Relaxed structures: Li3PO4

In Li3PO4, every Li atom was replaced by Na or Ag. Each began in the structure of Li3PO4, and the atoms and the lattice relaxed within its symmetry.

Li3PO4 (I-42m), relaxed in LDA (VASP):
{"group": "I-42m", "cell": {"a": 4.26, "c": 8.125}, "sites": [["Li", "2a", 0, 0, 0], ["Li", "4d", 0, 0.5, 0.25], ["O", "8i", 0.2094, 0.2094, 0.6101], ["P", "2b", 0, 0, 0.5]]}

Na3PO4 (I-42m), relaxed in r2SCAN (our DFT code):
{"group": "I-42m", "cell": {"a": 4.9, "c": 8.993}, "sites": [["Na", "2a", 0, 0, 0], ["Na", "4d", 0, 0.5, 0.25], ["O", "8i", 0.1832, 0.1832, 0.5989], ["P", "2b", 0, 0, 0.5]]}
